Relaxed structures: TiO2

The outermost plane of O on both faces of a (101) film of TiO2 was replaced by S or Se. The film has 24 atoms in its cell. They relaxed, at the in-plane lattice that an earlier step gave it.

A (101) film of TiO2, about 10 Å thick, relaxed in PBEsol (VASP):
24
Lattice="4.5941 0 0 0 5.4545 0 0 0 21.942" pbc="T T F"
O 0.987 0.739 6.53
O 1.31 3.466 6.53
Ti 2.054 2.021 7.34
Ti 0.243 4.748 7.34
O 3.213 0.388 7.974
O 3.678 3.115 7.974
O 1.373 1.89 9.018
O 0.924 4.617 9.018
Ti 2.46 0.294 9.675
Ti 4.431 3.022 9.675
O 3.71 1.501 10.503
O 3.181 4.228 10.503
O 1.413 0.334 11.439
O 0.884 3.061 11.439
Ti 0.163 1.541 12.267
Ti 2.134 4.268 12.267
O 3.221 2.673 12.924
O 3.67 5.4 12.924
O 0.916 1.447 13.968
O 1.381 4.174 13.968
Ti 2.54 2.541 14.602
Ti 4.351 5.268 14.602
O 3.284 1.096 15.412
O 3.607 3.823 15.412

A (101) film of TiO2, about 10 Å thick, with S for the outermost O, relaxed in PBEsol (VASP):
24
Lattice="4.5941 0 0 0 5.4545 0 0 0 21.8755" pbc="T T F"
S 0.052 1.062 5.851
S 2.245 3.79 5.851
Ti 2.678 1.999 7.163
Ti 4.213 4.727 7.163
O 3.013 0.228 8.052
O 3.878 2.956 8.052
O 1.517 2.021 8.867
O 0.78 4.748 8.867
Ti 2.122 0.49 9.758
Ti 0.175 3.218 9.758
O 3.679 1.576 10.418
O 3.212 4.304 10.418
O 1.382 0.259 11.457
O 0.915 2.986 11.457
Ti 4.419 1.345 12.118
Ti 2.472 4.072 12.118
O 3.077 2.541 13.009
O 3.814 5.268 13.009
O 0.716 1.607 13.824
O 1.581 4.334 13.824
Ti 1.916 2.563 14.713
Ti 0.381 5.29 14.713
S 2.349 0.772 16.025
S 4.542 3.5 16.025

A (101) film of TiO2, about 10 Å thick, with Se for the outermost O, relaxed in PBEsol (VASP):
24
Lattice="4.5941 0 0 0 5.4545 0 0 0 21.8755" pbc="T T F"
Se 0.092 1.109 5.687
Se 2.205 3.836 5.687
Ti 2.619 2.002 7.175
Ti 4.272 4.729 7.175
O 3.067 0.259 8.054
O 3.825 2.986 8.054
O 1.475 1.991 8.86
O 0.822 4.719 8.86
Ti 2.143 0.479 9.753
Ti 0.154 3.206 9.753
O 3.666 1.583 10.428
O 3.225 4.31 10.428
O 1.369 0.252 11.447
O 0.928 2.98 11.447
Ti 4.44 1.356 12.123
Ti 2.451 4.083 12.123
O 3.119 2.571 13.016
O 3.772 5.298 13.016
O 0.769 1.576 13.821
O 1.528 4.303 13.821
Ti 1.975 2.56 14.7
Ti 0.322 5.288 14.7
Se 2.389 0.726 16.189
Se 4.502 3.453 16.189
